Relaxed structures: B2Al4P5As

In B2Al4P5As, every P atom was replaced by N or Sb. Each began in the structure of B2Al4P5As, and the atoms and the lattice relaxed within its symmetry.

B2Al4P5As (P3m1), relaxed in optB86b-vdW (VASP):
{"group": "P3m1", "cell": {"a": 3.685, "c": 18.461}, "sites": [["Al", "1a", 0, 0, 0.5063], ["Al", "1b", "1/3", "2/3", 0.1533], ["Al", "1c", "2/3", "1/3", 0.3299], ["Al", "1c", "2/3", "1/3", 0.8355], ["As", "1b", "1/3", "2/3", 0.5614], ["B", "1a", 0, 0, 0.9917], ["B", "1b", "1/3", "2/3", 0.6745], ["P", "1a", 0, 0, 0.3789], ["P", "1a", 0, 0, 0.8846], ["P", "1b", "1/3", "2/3", 0.0248], ["P", "1c", "2/3", "1/3", 0.2023], ["P", "1c", "2/3", "1/3", 0.7068]]}

B2Al4N5As (P3m1), unstable to distortion according to a learned potential, relaxed in PBEsol (our DFT code):
{"group": "P3m1", "cell": {"a": 2.885, "c": 17.42}, "sites": [["Al", "1a", 0, 0, 0.433], ["Al", "1b", "1/3", "2/3", 0.1349], ["Al", "1c", "2/3", "1/3", 0.2837], ["Al", "1c", "2/3", "1/3", 0.8679], ["As", "1b", "1/3", "2/3", 0.6085], ["B", "1a", 0, 0, 0.9965], ["B", "1b", "1/3", "2/3", 0.7317], ["N", "1a", 0, 0, 0.3246], ["N", "1a", 0, 0, 0.9085], ["N", "1b", "1/3", "2/3", 0.026], ["N", "1c", "2/3", "1/3", 0.1761], ["N", "1c", "2/3", "1/3", 0.7586]]}

B2Al4N5As (P3m1), unstable to distortion according to a learned potential, relaxed in HSE06 (our DFT code):
{"group": "P3m1", "cell": {"a": 2.881, "c": 17.616}, "sites": [["Al", "1a", 0, 0, 0.4267], ["Al", "1b", "1/3", "2/3", 0.1333], ["Al", "1c", "2/3", "1/3", 0.2798], ["Al", "1c", "2/3", "1/3", 0.8705], ["As", "1b", "1/3", "2/3", 0.6142], ["B", "1a", 0, 0, 0.9969], ["B", "1b", "1/3", "2/3", 0.7358], ["N", "1a", 0, 0, 0.3199], ["N", "1a", 0, 0, 0.9101], ["N", "1b", "1/3", "2/3", 0.0261], ["N", "1c", "2/3", "1/3", 0.1737], ["N", "1c", "2/3", "1/3", 0.763]]}

B2Al4Sb5As (P3m1), relaxed in PBEsol (our DFT code):
{"group": "P3m1", "cell": {"a": 4.064, "c": 20.379}, "sites": [["Al", "1a", 0, 0, 0.5197], ["Al", "1b", "1/3", "2/3", 0.1555], ["Al", "1c", "2/3", "1/3", 0.3376], ["Al", "1c", "2/3", "1/3", 0.8267], ["As", "1b", "1/3", "2/3", 0.5595], ["B", "1a", 0, 0, 0.9912], ["B", "1b", "1/3", "2/3", 0.6619], ["Sb", "1a", 0, 0, 0.3898], ["Sb", "1a", 0, 0, 0.8795], ["Sb", "1b", "1/3", "2/3", 0.0246], ["Sb", "1c", "2/3", "1/3", 0.2081], ["Sb", "1c", "2/3", "1/3", 0.696]]}

B2Al4Sb5As (P3m1), relaxed in optB86b-vdW (VASP):
{"group": "P3m1", "cell": {"a": 4.102, "c": 20.502}, "sites": [["Al", "1a", 0, 0, 0.5196], ["Al", "1b", "1/3", "2/3", 0.1557], ["Al", "1c", "2/3", "1/3", 0.3377], ["Al", "1c", "2/3", "1/3", 0.8268], ["As", "1b", "1/3", "2/3", 0.5591], ["B", "1a", 0, 0, 0.9914], ["B", "1b", "1/3", "2/3", 0.6619], ["Sb", "1a", 0, 0, 0.3896], ["Sb", "1a", 0, 0, 0.8792], ["Sb", "1b", "1/3", "2/3", 0.0249], ["Sb", "1c", "2/3", "1/3", 0.208], ["Sb", "1c", "2/3", "1/3", 0.6962]]}

B2Al4Sb5As (P3m1), relaxed in HSE06 (our DFT code):
{"group": "P3m1", "cell": {"a": 4.072, "c": 20.396}, "sites": [["Al", "1a", 0, 0, 0.5191], ["Al", "1b", "1/3", "2/3", 0.1562], ["Al", "1c", "2/3", "1/3", 0.3375], ["Al", "1c", "2/3", "1/3", 0.8275], ["As", "1b", "1/3", "2/3", 0.5591], ["B", "1a", 0, 0, 0.991], ["B", "1b", "1/3", "2/3", 0.6615], ["Sb", "1a", 0, 0, 0.3892], ["Sb", "1a", 0, 0, 0.8791], ["Sb", "1b", "1/3", "2/3", 0.0251], ["Sb", "1c", "2/3", "1/3", 0.2079], ["Sb", "1c", "2/3", "1/3", 0.6967]]}
